Relaxed structures: TiHfCN

One point defect at a time was put into TiHfCN: C vacancy (next to 6 Ti); N vacancy (next to 3 Hf and 3 Ti). The perfect cell has 32 atoms. Its lattice was held, and the atoms relaxed.

TiHfCN (R3m), relaxed in PBEsol (Quantum ESPRESSO):
{"group": "R3m", "cell": {"a": 3.133, "c": 30.344}, "sites": [["C", "3a", 0, 0, 0.626], ["C", "3a", 0, 0, 0.8784], ["Hf", "3a", 0, 0, 0.5032], ["Hf", "3a", 0, 0, 0.747], ["N", "3a", 0, 0, 0.1234], ["N", "3a", 0, 0, 0.3727], ["Ti", "3a", 0, 0, 0.2525], ["Ti", "3a", 0, 0, 0.9969]]}

A neutral C vacancy (next to 6 Ti) in TiHfCN (R3m), 32-atom cell, relaxed in PBEsol (Quantum ESPRESSO):
{"group": "R3m", "cell": {"a": 6.267, "c": 30.344}, "sites": [["C", "3a", 0, 0, 0.6211], ["C", "9b", 0.0011, 0.5005, 0.6212], ["C", "9b", 0.1673, 0.3345, 0.2074], ["Hf", "3a", 0, 0, 0.7542], ["Hf", "3a", 0, 0, 0.9956], ["Hf", "9b", 0.0001, 0.5, 0.753], ["Hf", "9b", 0.0012, 0.5006, 0.9975], ["N", "3a", 0, 0, 0.1284], ["N", "3a", 0, 0, 0.3765], ["N", "9b", 0.0008, 0.5004, 0.3767], ["N", "9b", 0.1677, 0.3353, 0.4609], ["Ti", "3a", 0, 0, 0.2474], ["Ti", "3a", 0, 0, 0.5039], ["Ti", "9b", 0.0138, 0.5069, 0.2488], ["Ti", "9b", 0.1755, 0.351, 0.8341]]}

A neutral N vacancy (next to 3 Hf and 3 Ti) in TiHfCN (R3m), 32-atom cell, relaxed in PBEsol (Quantum ESPRESSO):
{"group": "R3m", "cell": {"a": 6.267, "c": 30.344}, "sites": [["C", "3a", 0, 0, 0.6214], ["C", "3a", 0, 0, 0.8741], ["C", "9b", 0.0009, 0.5005, 0.6216], ["C", "9b", 0.0022, 0.5011, 0.8734], ["Hf", "3a", 0, 0, 0.7535], ["Hf", "3a", 0, 0, 0.9968], ["Hf", "9b", 0, 0.5, 0.9973], ["Hf", "9b", 0.168, 0.3361, 0.0859], ["N", "3a", 0, 0, 0.3771], ["N", "9b", 0.0017, 0.5009, 0.3762], ["N", "9b", 0.1669, 0.3338, 0.4609], ["Ti", "3a", 0, 0, 0.2462], ["Ti", "3a", 0, 0, 0.503], ["Ti", "9b", 0.0029, 0.5015, 0.2481], ["Ti", "9b", 0.0149, 0.5075, 0.5034]]}
